Relaxed structures: Ni3Ag3GaBi

Hydrostatic pressure was applied to Ni3Ag3GaBi. The atoms and the lattice relaxed at each pressure.

Ni3Ag3GaBi (Pmm2), at 2.5 GPa, relaxed in PBEsol (Quantum ESPRESSO):
{"group": "Pmm2", "cell": {"a": 3.93, "b": 5.525, "c": 5.742}, "sites": [["Ag", "1c", 0.5, 0, 0.6358], ["Ag", "2g", 0, 0.2486, 0.8947], ["Bi", "1d", 0.5, 0.5, 0.5919], ["Ga", "1a", 0, 0, 0.2989], ["Ni", "1b", 0, 0.5, 0.2826], ["Ni", "2h", 0.5, 0.2391, 0.2007]]}

Ni3Ag3GaBi (Pmm2), at 5 GPa, relaxed in PBEsol (Quantum ESPRESSO):
{"group": "Pmm2", "cell": {"a": 3.977, "b": 5.502, "c": 5.557}, "sites": [["Ag", "1c", 0.5, 0, 0.6415], ["Ag", "2g", 0, 0.2492, 0.8903], ["Bi", "1d", 0.5, 0.5, 0.5948], ["Ga", "1a", 0, 0, 0.3038], ["Ni", "1b", 0, 0.5, 0.2882], ["Ni", "2h", 0.5, 0.2366, 0.1956]]}

Ni3Ag3GaBi (Pmm2), at 10 GPa, relaxed in PBEsol (Quantum ESPRESSO):
{"group": "Pmm2", "cell": {"a": 4.323, "b": 5.535, "c": 4.774}, "sites": [["Ag", "1c", 0.5, 0, 0.6659], ["Ag", "2g", 0, 0.2493, 0.8621], ["Bi", "1d", 0.5, 0.5, 0.6213], ["Ga", "1a", 0, 0, 0.3206], ["Ni", "1b", 0, 0.5, 0.3215], ["Ni", "2h", 0.5, 0.2321, 0.1733]]}
